Relaxed structures: YNi2Ge

Films of YNi2Ge with (10-10) faces were cut to different thicknesses. Each has the bulk's composition, and bare surfaces. Indices refer to the conventional cell of the ordered crystal (P63/mmc). The in-plane lattice was held at the bulk's, and all atoms relaxed.

YNi2Ge (P63/mmc), relaxed in PBEsol:
{"group": "P6_3/mmc", "cell": {"a": 4.046, "c": 8.914}, "sites": [["Ge", "2a", 0, 0, 0], ["Ni", "4f", "1/3", "2/3", 0.5626], ["Y", "2c", "1/3", "2/3", 0.25]]}

YNi2Ge (P63/mmc), relaxed in r2SCAN+rVV10:
{"group": "P6_3/mmc", "cell": {"a": 4.043, "c": 9.052}, "sites": [["Ge", "2a", 0, 0, 0], ["Ni", "4f", "1/3", "2/3", 0.56], ["Y", "2c", "1/3", "2/3", 0.25]]}

The (10-10) surface of YNi2Ge (P63/mmc), 3.5 Å film, relaxed in r2SCAN:
8
Lattice="4.0515 0 0 0 9.1299 0 0 0 15.3359" pbc="T T F"
Y 0 2.282 6.445
Ni 0 5.534 6.856
Ni 0 8.161 6.856
Ge 2.026 0 7.668
Ge 2.026 4.565 7.668
Ni 0 0.969 8.48
Ni 0 3.596 8.48
Y 0 6.847 8.891

The (10-10) surface of YNi2Ge (P63/mmc), 3.5 Å film, relaxed in PBEsol:
8
Lattice="4.0458 0 0 0 8.9139 0 0 0 15.3359" pbc="T T F"
Y 0 2.228 6.436
Ni 0 5.413 6.834
Ni 0 7.958 6.834
Ge 2.023 0 7.668
Ge 2.023 4.457 7.668
Ni 0 0.956 8.501
Ni 0 3.501 8.501
Y 0 6.685 8.9

The (10-10) surface of YNi2Ge (P63/mmc), 7.0 Å film, relaxed in r2SCAN:
16
Lattice="4.0515 0 0 0 9.1299 0 0 0 18.8398" pbc="T T F"
Ni 0 5.516 6.74
Ni 0 8.178 6.74
Y 0 2.282 6.843
Ge 2.026 4.645 7.58
Ge 2.026 9.05 7.58
Ni 0 0.476 8.81
Ni 0 4.089 8.81
Y 0 6.847 9.014
Y 2.026 2.282 9.826
Ni 2.026 5.041 10.029
Ni 2.026 8.654 10.029
Ge 0 0.08 11.259
Ge 0 4.485 11.259
Y 2.026 6.847 11.997
Ni 2.026 0.951 12.1
Ni 2.026 3.613 12.1

The (10-10) surface of YNi2Ge (P63/mmc), 7.0 Å film, relaxed in PBEsol:
16
Lattice="4.0458 0 0 0 8.9139 0 0 0 18.8398" pbc="T T F"
Ni 0 5.399 6.74
Ni 0 7.972 6.74
Y 0 2.228 6.821
Ge 2.023 4.553 7.582
Ge 2.023 8.818 7.582
Ni 0 0.489 8.812
Ni 0 3.968 8.812
Y 0 6.685 9.035
Y 2.023 2.228 9.805
Ni 2.023 4.946 10.028
Ni 2.023 8.425 10.028
Ge 0 0.096 11.257
Ge 0 4.361 11.257
Y 2.023 6.685 12.018
Ni 2.023 0.942 12.1
Ni 2.023 3.515 12.1

The (10-10) surface of YNi2Ge (P63/mmc), 10.5 Å film, relaxed in r2SCAN:
24
Lattice="4.0515 0 0 0 9.1299 0 0 0 22.3436" pbc="T T F"
Ni 0 5.492 6.715
Ni 0 8.203 6.715
Y 0 2.282 6.808
Ge 2.026 4.629 7.569
Ge 2.026 9.066 7.569
Ni 0 0.561 8.79
Ni 0 4.004 8.79
Y 0 6.847 8.963
Y 2.026 2.282 10.015
Ni 2.026 5.025 9.982
Ni 2.026 8.67 9.982
Ge 0 0 11.172
Ge 0 4.565 11.172
Y 2.026 6.847 12.328
Ni 2.026 0.46 12.361
Ni 2.026 4.105 12.361
Y 0 2.282 13.381
Ni 0 5.126 13.554
Ni 0 8.569 13.554
Ge 2.026 0.064 14.774
Ge 2.026 4.501 14.774
Y 0 6.847 15.535
Ni 0 0.927 15.629
Ni 0 3.638 15.629

The (10-10) surface of YNi2Ge (P63/mmc), 10.5 Å film, relaxed in PBEsol:
24
Lattice="4.0458 0 0 0 8.9139 0 0 0 22.3436" pbc="T T F"
Ni 0 5.364 6.714
Ni 0 8.007 6.714
Y 0 2.228 6.782
Ge 2.023 4.539 7.583
Ge 2.023 8.832 7.583
Ni 0 0.586 8.797
Ni 0 3.871 8.797
Y 0 6.685 8.972
Y 2.023 2.228 10.016
Ni 2.023 4.935 9.986
Ni 2.023 8.436 9.986
Ge 0 0 11.172
Ge 0 4.457 11.172
Y 2.023 6.685 12.327
Ni 2.023 0.478 12.358
Ni 2.023 3.979 12.358
Y 0 2.228 13.371
Ni 0 5.043 13.546
Ni 0 8.328 13.546
Ge 2.023 0.082 14.76
Ge 2.023 4.375 14.76
Ni 0 0.907 15.63
Ni 0 3.55 15.63
Y 0 6.685 15.562

The (10-10) surface of YNi2Ge (P63/mmc), 10.5 Å film, relaxed in r2SCAN+rVV10:
24
Lattice="4.0427 0 0 0 9.0529 0 0 0 22.3436" pbc="T T F"
Ni 0 5.448 6.717
Ni 0 8.132 6.717
Y 0 2.263 6.792
Ge 2.021 4.595 7.579
Ge 2.021 8.985 7.579
Ni 0 0.571 8.796
Ni 0 3.956 8.796
Y 0 6.79 8.97
Y 2.021 2.263 10.017
Ni 2.021 4.995 9.986
Ni 2.021 8.585 9.986
Ge 0 0 11.172
Ge 0 4.526 11.172
Y 2.021 6.79 12.327
Ni 2.021 0.468 12.358
Ni 2.021 4.058 12.358
Y 0 2.263 13.374
Ni 0 5.097 13.548
Ni 0 8.482 13.548
Ge 2.021 0.068 14.764
Ge 2.021 4.458 14.764
Ni 0 0.921 15.626
Ni 0 3.605 15.626
Y 0 6.79 15.552
